InAl3PSb3 (R3m)

This crystal was built from GaAl3PSb3 (R3m; itself made from AlSb by substitution) by replacing Ga by In.

Method
We optimised the atoms and lattice with plane-wave r2SCAN in VASP, keeping the symmetry. For comparison we relaxed it with PBEsol (VASP) and the machine-learned potential PET-OMAD-S.

Computing times, on virtual CPUs of a shared Intel Xeon server
Method | k-points | One run
r2SCAN (VASP) | 10×10×10 | 4.3 min on 4 CPUs
PBEsol (VASP) | 10×10×10 | 3.6 min on 2 CPUs
MS2 (VASP) | 10×10×10 | 12 min on 2 CPUs
v2-sregTM (VASP) | 10×10×10 | 4.9 min on 2 CPUs
PET-OMAD-S | n/a | under 1 s on 1 CPU
One run is the wall time to compute the 8-atom cell from scratch, at fixed geometry with those k-points, plus any analysis of its bands, orbitals and charges, which differs between methods.

Spin-orbit coupling is left out of the properties listed below, though the crystal holds Sb. The formation energy's elemental references include orthorhombic P.

Structure
Trigonal, R3m (No. 160, hexagonal axes), with a = 4.325 Å, c = 42.243 Å
Al 3a (0, 0, 0.2535), 3a (0, 0, 0.5018), 3a (0, 0, 0.7501)
P 3a (0, 0, 0.3094)
In 3a (0, 0, 0.9948)
Sb 3a (0, 0, 0.5650), 3a (0, 0, 0.8134), 3a (0, 0, 0.0620)

In has 3 P at 2.62 and 1 Sb at 2.84 Å.

Properties
Property | r2SCAN | PBEsol | PET-OMAD-S
Band gap (eV) | 0.64 | 0.25 | n/a
Formation energy (eV/atom) | −0.300 | −0.147 | −0.151
Volume per atom (Å³) | 28.52 | 28.27 | 28.09
Bulk modulus (GPa) | n/a | n/a | 53
Harmonic-mean electron mass (m_e) | 0.113 | n/a | n/a
Harmonic-mean hole mass (m_e) | 0.20 | n/a | n/a

In r2SCAN the gap is direct; the valence edge is mainly Sb p; the conduction edge is mainly In s and P s.

Stability
At 0 K, PET-OMAD-S finds no imaginary vibration in a supercell of 32 atoms.